Crystal record: Ge6SnSi3C6 (Pm)

This crystal was derived from Ge3Si2C3 (Fmm2; itself made from C by substitution) by replacing 25% of the Si by Sn in an ordered pattern.

We optimised the atoms and lattice with plane-wave r2SCAN in VASP, keeping the symmetry. We then ran the hybrid HSE06 (VASP) on the result. For comparison we relaxed it with PBEsol (GPAW).

Computing times, on virtual CPUs of a shared Intel Xeon server
Method | k-points | One run
r2SCAN (VASP) | 5×5×4 | not given
r2SCAN (GPAW) | 5×5×4 | 4.3 min on 8 CPUs
PBEsol (GPAW) | 5×5×4 | 3.8 min on 2 CPUs
HSE06 (VASP) | 3×3×2 | not given
One run is the wall time to compute the 16-atom cell from scratch, at fixed geometry with those k-points, plus any analysis of its bands, orbitals and charges, which differs between methods.

The formation energy's elemental references include diamond-cubic C.

Property | Method and value
Band gap (eV) | r2SCAN gives 0.51, HSE06 gives 0.91, PBEsol gives 0.27
Formation energy (eV/atom) | r2SCAN gives 0.384, PBEsol gives 0.417
Volume per atom (Å³) | r2SCAN gives 14.10, PBEsol gives 14.10
Harmonic-mean electron mass (m_e) | r2SCAN gives 0.325

In r2SCAN the gap is nearly direct in this ordered cell; the valence edge is mainly C p and Ge p.

At 0 K, the machine-learned potential PET-OMat-S+D3(BJ) finds no imaginary vibration at the zone centre. In r2SCAN it is unstable against its elements.

data_Ge6SnSi3C6
_symmetry_space_group_name_H-M 'Pm'
_symmetry_Int_Tables_number 6
_cell_length_a 5.862
_cell_length_b 6.843
_cell_length_c 5.936
_cell_angle_alpha 90
_cell_angle_beta 108.64
_cell_angle_gamma 90
loop_
_atom_site_label
_atom_site_fract_x
_atom_site_fract_y
_atom_site_fract_z
C1 0.9865 0 0.0119
C2 0.4819 0.5 0.4688
C3 0.5013 0.2261 0.0067
C4 0.0082 0.2493 0.4918
Sn1 0.5834 0.5 0.8533
Si1 0.0877 0 0.3557
Si2 0.1424 0.5 0.408
Si3 0.6433 0 0.9216
Ge1 0.1353 0.2149 0.8661
Ge2 0.6327 0.2709 0.3637
Ge3 0.0217 0.5 0.0066
Ge4 0.4979 0 0.5174